Co2NiPt3 (P3m1)

This crystal was modelled from Co2NiCu3 (P3m1; itself made from Co by substitution) by replacing Cu by Pt.

How was it computed?
Structure relaxed by PBEsol in the program VASP. Relaxed separately: the machine-learned potential MACE-MPA-0.

Computing times, on virtual CPUs of a shared Intel Xeon server
Method | k-points | One run
PBEsol (VASP) | 16×16×3 | not given
TPSS (Quantum ESPRESSO) | 16×16×3 | 26 min on 16 CPUs
MGGAC (VASP) | 16×16×3 | not given
MACE-MPA-0 | n/a | under 1 s on 1 CPU
PBEsol+DMFT (w2dynamics) | 22×22×4 | not given
One run is the wall time to compute the 6-atom cell from scratch, at fixed geometry with those k-points, plus any analysis of its bands, orbitals and charges, which differs between methods. DMFT's k-points and times are for primitive cells, which can have fewer atoms, and one run covers its bands and all the iterations of its loop.

The anisotropy is the energy with the spins across an axis, as a mean over such directions, less that with them along it. Here that axis is the crystal's main axis of symmetry. It is the spin-orbit part alone, with no dipolar or shape energy, for a perfectly ordered crystal at 0 K, from the magnetic force theorem on a finer k-mesh than the one listed (in the first method, 28×28×5). In tests on 17 metals, PBEsol gave the measured sign for 16, but came within a factor of two for only 10. The spins were started parallel, and another order may lie lower.

What does the calculation predict?
Property | Method and value
Formation energy (eV/atom) | PBEsol gives 0.011, MACE-MPA-0 gives 0.002
Spin moment per atom (μB) | PBEsol gives 0.90
Volume per atom (Å³) | PBEsol gives 13.09, MACE-MPA-0 gives 13.74
Magnetocrystalline anisotropy (positive for an easy axis), in meV/atom | PBEsol gives 0.485

It has no band gap in PBEsol, and the states at the Fermi level are mainly Co d, Pt d and Ni d. With levels on about a quarter more k-points along each axis than its usual fine mesh, PBEsol gives a magnetocrystalline anisotropy (positive for an easy axis) of 0.549 meV/atom. Dynamical mean-field theory (PBEsol+DMFT in w2dynamics; U = 7.3 eV and J = 0.88 eV on Co d; U = 8.5 eV and J = 0.93 eV on Ni d) describes the paramagnet at 600 K. Such results depend on U and J. The paramagnet is a metal whose quasiparticles are damped, so its mass enhancement is rough. It has a mass enhancement of 3.1 and unscreened d moments of up to 1.5 μB.

What is known of its stability?
At 0 K, MACE-MPA-0 finds no imaginary vibration at the zone centre.

Where are the atoms?
{"space_group": "P3m1 (No. 156)", "abc_angstrom": [2.67, 2.67, 12.717], "angles": [90, 90, 120], "sites": [["Co", "1c", 0.6667, 0.3333, 0.2569], ["Co", "1c", 0.6667, 0.3333, 0.5896], ["Ni", "1b", 0.3333, 0.6667, 0.7349], ["Pt", "1b", 0.3333, 0.6667, 0.0938], ["Pt", "1b", 0.3333, 0.6667, 0.4233], ["Pt", "1c", 0.6667, 0.3333, 0.9016]]}